Fe3Co2Ni3 (P3m1)

The starting structure is that of Ni (P6_3/mmc), with 3/8 of the Ni replaced by Fe and 1/4 of the Ni replaced by Co in one ordered arrangement.

Our DFT code relaxed the cell in PBEsol, with our DFT code's soft PAW datasets, plane waves to 420 eV, Gaussian smearing of 0.1 eV. A copy was also relaxed with the machine-learned potential PET-OMat-S and r2SCAN (VASP).

Computing times, on virtual CPUs of a shared AMD EPYC server
Method | k-points | One run
PBEsol (our DFT code) | 17×17×2 | 1.8 min on 1 CPU
r2SCAN (VASP) | 17×17×2 | not given
HSE06 (our DFT code) | 16×16×2 | 1.9 min on 16 CPUs
HISS (our DFT code) | 16×16×2 | 2 min on 16 CPUs
PET-OMat-S | n/a | under 1 s on 1 CPU
One run is the wall time to compute the 8-atom cell from scratch, at fixed geometry with those k-points, plus any analysis of its bands, orbitals and charges, which differs between methods.

The density of states is a broadened average over interpolated bands, and can be 20% or more from the value at the Fermi level itself. Bulk Fe3Co2Ni3 was computed with parallel spins. At its relaxed geometry under PBEsol, the lower of two antiparallel starts ends within 15 meV per magnetic atom, so the true order is left open. The k-mesh alone can make changes of about 3% in the density of states, so its trend here is hardly resolved.

{"space_group": "P3m1 (No. 156)", "abc_angstrom": [2.461, 2.461, 16.178], "angles": [90, 90, 120], "sites": [["Fe", "1c", 0.6667, 0.3333, 0.1874], ["Fe", "1c", 0.6667, 0.3333, 0.439], ["Fe", "1c", 0.6667, 0.3333, 0.9362], ["Co", "1b", 0.3333, 0.6667, 0.0619], ["Co", "1c", 0.6667, 0.3333, 0.6875], ["Ni", "1b", 0.3333, 0.6667, 0.3133], ["Ni", "1b", 0.3333, 0.6667, 0.564], ["Ni", "1b", 0.3333, 0.6667, 0.8108]]}

Property | Method and value
Formation energy (eV/atom) | PBEsol gives 0.034, PET-OMat-S gives 0.020, r2SCAN gives 0.029
Bulk modulus (GPa) | PBEsol gives 184
Density of states within 0.4 eV of E_F (states/eV per atom) | PBEsol gives 1.28, r2SCAN gives 0.88
Shear modulus (GPa) | PBEsol gives 76

At 0 K, PBEsol finds no imaginary vibration at the zone centre, though PET-OMat-S finds almost no stiffness against one strain. In PBEsol it is unstable against its elements.